Relaxed structures: Mo2Co5Rh

Biaxial strain was applied to Mo2Co5Rh in the (010) plane. Positive strain is tensile. Indices refer to the conventional cell of the ordered crystal (Amm2). On the hexagonal axes of the simpler crystal in which Rh and Co aren't told apart, (010) is of the type {11-20}. The atoms and the rest of the lattice relaxed, so that the only stress is the imposed one.

Mo2Co5Rh (Amm2), +1% biaxial strain in the (010) plane, spin-polarized, relaxed in PBEsol:
{"group": "Amm2", "cell": {"a": 4.124, "b": 5.113, "c": 8.916}, "sites": [["Co", "2b", 0.5, 0, 0.1632], ["Co", "4d", 0, 0.2439, 0.0819], ["Co", "4e", 0.5, 0.2498, 0.9211], ["Mo", "2a", 0, 0, 0.333], ["Mo", "2b", 0.5, 0, 0.6594], ["Rh", "2a", 0, 0, 0.8384]]}

Mo2Co5Rh (Amm2), +2% biaxial strain in the (010) plane, spin-polarized, relaxed in PBEsol:
{"group": "Amm2", "cell": {"a": 4.164, "b": 5.08, "c": 9.004}, "sites": [["Co", "2b", 0.5, 0, 0.1637], ["Co", "4d", 0, 0.2443, 0.0814], ["Co", "4e", 0.5, 0.2495, 0.9215], ["Mo", "2a", 0, 0, 0.3327], ["Mo", "2b", 0.5, 0, 0.6597], ["Rh", "2a", 0, 0, 0.8381]]}

Mo2Co5Rh (Amm2), +3% biaxial strain in the (010) plane, spin-polarized, relaxed in PBEsol:
{"group": "Amm2", "cell": {"a": 4.205, "b": 5.05, "c": 9.093}, "sites": [["Co", "2b", 0.5, 0, 0.1641], ["Co", "4d", 0, 0.2446, 0.081], ["Co", "4e", 0.5, 0.2491, 0.9219], ["Mo", "2a", 0, 0, 0.3324], ["Mo", "2b", 0.5, 0, 0.6599], ["Rh", "2a", 0, 0, 0.8377]]}

Mo2Co5Rh (Amm2), +3% biaxial strain in the (010) plane, other dimensions held, spin-polarized, relaxed in PBEsol:
{"group": "Amm2", "cell": {"a": 4.205, "b": 5.15, "c": 9.093}, "sites": [["Co", "2b", 0.5, 0, 0.1639], ["Co", "4d", 0, 0.2445, 0.0814], ["Co", "4e", 0.5, 0.25, 0.4216], ["Mo", "2a", 0, 0, 0.333], ["Mo", "2b", 0.5, 0, 0.6592], ["Rh", "2a", 0, 0, 0.8379]]}
